Relaxed structures: TaSi2

In TaSi2, every Ta atom was replaced by Ti or Zr. Each began in the structure of TaSi2, and the atoms and the lattice relaxed within its symmetry.

TaSi2 (P6422), relaxed in MS0 (VASP):
{"group": "P6_422", "cell": {"a": 4.77, "c": 6.535}, "sites": [["Si", "6i", 0.1588, 0.3176, 0], ["Ta", "3c", 0, 0.5, "1/3"]]}

TiSi2 (P6422), relaxed in r2SCAN (VASP):
{"group": "P6_422", "cell": {"a": 4.71, "c": 6.559}, "sites": [["Si", "6i", 0.1614, 0.3228, 0], ["Ti", "3c", 0, 0.5, "1/3"]]}

TiSi2 (P6422), relaxed in PBEsol (GPAW):
{"group": "P6_422", "cell": {"a": 4.692, "c": 6.55}, "sites": [["Si", "6i", 0.1627, 0.3254, 0], ["Ti", "3c", 0, 0.5, "1/3"]]}

TiSi2 (P6422), relaxed in MS0 (VASP):
{"group": "P6_422", "cell": {"a": 4.728, "c": 6.545}, "sites": [["Si", "6i", 0.1613, 0.3225, 0], ["Ti", "3c", 0, 0.5, "1/3"]]}

ZrSi2 (P6422), relaxed in r2SCAN (VASP):
{"group": "P6_422", "cell": {"a": 5.005, "c": 6.896}, "sites": [["Si", "6i", 0.1567, 0.3133, 0], ["Zr", "3c", 0, 0.5, "1/3"]]}

ZrSi2 (P6422), relaxed in PBEsol (GPAW):
{"group": "P6_422", "cell": {"a": 4.96, "c": 6.871}, "sites": [["Si", "6i", 0.1589, 0.3179, 0], ["Zr", "3c", 0, 0.5, "1/3"]]}

ZrSi2 (P6422), relaxed in MS0 (VASP):
{"group": "P6_422", "cell": {"a": 5.005, "c": 6.888}, "sites": [["Si", "6i", 0.1578, 0.3157, 0], ["Zr", "3c", 0, 0.5, "1/3"]]}

ZrSi2 (P6422), held on the lattice of TaSi2, relaxed in r2SCAN (VASP):
{"group": "P6_422", "cell": {"a": 4.783, "c": 6.556}, "sites": [["Si", "6i", 0.1571, 0.3142, 0], ["Zr", "3c", 0, 0.5, "1/3"]]}

ZrSi2 (P6422), held on the lattice of TaSi2, relaxed in PBEsol (GPAW):
{"group": "P6_422", "cell": {"a": 4.77, "c": 6.562}, "sites": [["Si", "6i", 0.1587, 0.3175, 0], ["Zr", "3c", 0, 0.5, "1/3"]]}

ZrSi2 (P6422), held on the lattice of TaSi2, relaxed in MS0 (VASP):
{"group": "P6_422", "cell": {"a": 4.77, "c": 6.535}, "sites": [["Si", "6i", 0.1579, 0.3158, 0], ["Zr", "3c", 0, 0.5, "1/3"]]}
